Relaxed structures: Ag2AlBSe4

Films of Ag2AlBSe4 with (100) faces were cut to different thicknesses. Each has the bulk's composition, and bare surfaces. The in-plane lattice was held at the bulk's, and all atoms relaxed.

Ag2AlBSe4 (I-4), relaxed in PBEsol:
{"group": "I-4", "cell": {"a": 5.759, "c": 10.268}, "sites": [["Ag", "2a", 0, 0, 0], ["Ag", "2c", 0, 0.5, 0.25], ["Al", "2b", 0, 0, 0.5], ["B", "2d", 0, 0.5, 0.75], ["Se", "8g", 0.1968, 0.7218, 0.636]]}

The (100) surface of Ag2AlBSe4 (I-4), 5.8 Å film, relaxed in PBEsol:
16
Lattice="10.2719 0 0 0 5.7583 0 0 0 18.4359" pbc="T T F"
Se 8.103 1.403 5.646
Ag 6.551 3.127 6.427
B 8.549 0.742 7.341
Se 9.731 4.858 7.291
Se 5.171 4.973 7.266
Ag 6.277 3.219 9.144
Se 8.127 1.39 9.199
Se 2.991 1.489 9.237
Al 9.122 3.596 9.217
Al 3.986 5.041 9.219
Ag 1.141 5.419 9.292
B 3.413 2.137 11.095
Se 4.595 3.779 11.145
Se 0.036 3.664 11.17
Ag 1.415 5.51 12.009
Se 2.968 1.476 12.79

The (100) surface of Ag2AlBSe4 (I-4), 8.6 Å film, relaxed in PBEsol:
24
Lattice="10.2719 0 0 0 5.7583 0 0 0 21.3164" pbc="T T F"
Se 5.802 0.483 6.6
Se 8.691 4.511 6.701
B 7.295 5.517 7.73
Ag 5.532 2.605 7.936
Ag 3.854 4.994 7.925
Al 9.669 3.379 8.51
Se 8.905 1.159 8.8
Se 1.588 4.086 9.253
Se 6.531 4.475 9.319
Se 3.61 1.607 9.435
Ag 0.077 0 10.658
Al 4.922 0 10.658
B 2.528 2.879 10.658
Ag 8.19 2.879 10.658
Se 3.61 4.152 11.881
Se 6.531 1.284 11.997
Se 1.588 1.672 12.063
Se 8.905 4.599 12.517
Al 9.669 2.379 12.807
Ag 3.854 0.764 13.391
Ag 5.532 3.153 13.38
B 7.295 0.241 13.587
Se 8.691 1.247 14.615
Se 5.802 5.276 14.716

The (100) surface of Ag2AlBSe4 (I-4), 11.5 Å film, relaxed in PBEsol:
32
Lattice="10.2719 0 0 0 5.7583 0 0 0 24.1969" pbc="T T F"
Se 5.866 0.616 6.563
Se 8.647 4.497 6.755
B 7.325 5.65 7.754
Ag 3.94 5.085 7.892
Ag 5.536 2.671 7.965
Al 9.594 3.449 8.622
Se 8.835 1.189 8.816
Se 1.672 3.984 9.166
Se 6.484 4.577 9.321
Se 3.688 1.574 9.546
Ag 0.074 5.589 10.388
Ag 7.919 2.718 10.684
B 2.541 2.846 10.679
Al 5.01 0.033 10.794
Se 1.304 1.683 11.837
Se 3.741 4.078 11.887
Se 8.877 4.559 12.31
Se 6.44 1.196 12.36
Al 10.146 2.846 13.403
B 7.677 0.033 13.518
Ag 2.783 0.161 13.513
Ag 5.21 3.049 13.809
Se 8.824 1.305 14.651
Se 1.348 4.06 14.876
Se 6.808 4.654 15.031
Se 3.699 1.691 15.381
Al 4.458 5.189 15.575
Ag 0.4 0.208 16.232
Ag 9.076 3.553 16.305
B 2.189 2.987 16.443
Se 3.511 4.141 17.442
Se 0.73 2.264 17.634

The (100) surface of Ag2AlBSe4 (I-4), 14.4 Å film, relaxed in PBEsol:
40
Lattice="10.2719 0 0 0 5.7583 0 0 0 27.0775" pbc="T T F"
Se 5.848 0.588 6.597
Se 8.612 4.468 6.745
B 7.321 5.632 7.78
Ag 3.918 5.098 7.928
Ag 5.529 2.672 7.953
Al 9.627 3.426 8.577
Se 8.871 1.157 8.772
Se 1.691 3.99 9.139
Se 6.49 4.543 9.35
Se 3.729 1.591 9.613
Ag 0.047 5.541 10.393
Ag 8.031 2.747 10.644
B 2.547 2.878 10.692
Al 5.02 5.757 10.839
Se 1.222 1.754 11.801
Se 3.611 4.146 11.948
Se 6.602 1.162 12.273
Se 8.962 4.518 12.398
Ag 2.279 0 13.539
B 7.737 0 13.539
Al 0.012 2.879 13.539
Ag 5.19 2.879 13.539
Se 8.962 1.24 14.679
Se 6.602 4.596 14.804
Se 3.611 1.612 15.129
Se 1.222 4.004 15.276
Al 5.02 0.001 16.239
B 2.547 2.881 16.386
Ag 8.031 3.011 16.433
Ag 0.047 0.217 16.684
Se 3.729 4.168 17.464
Se 6.49 1.215 17.727
Se 1.691 1.769 17.938
Se 8.871 4.602 18.305
Al 9.627 2.333 18.5
Ag 3.918 0.66 19.15
Ag 5.529 3.086 19.124
B 7.321 0.126 19.297
Se 8.612 1.29 20.333
Se 5.848 5.17 20.48
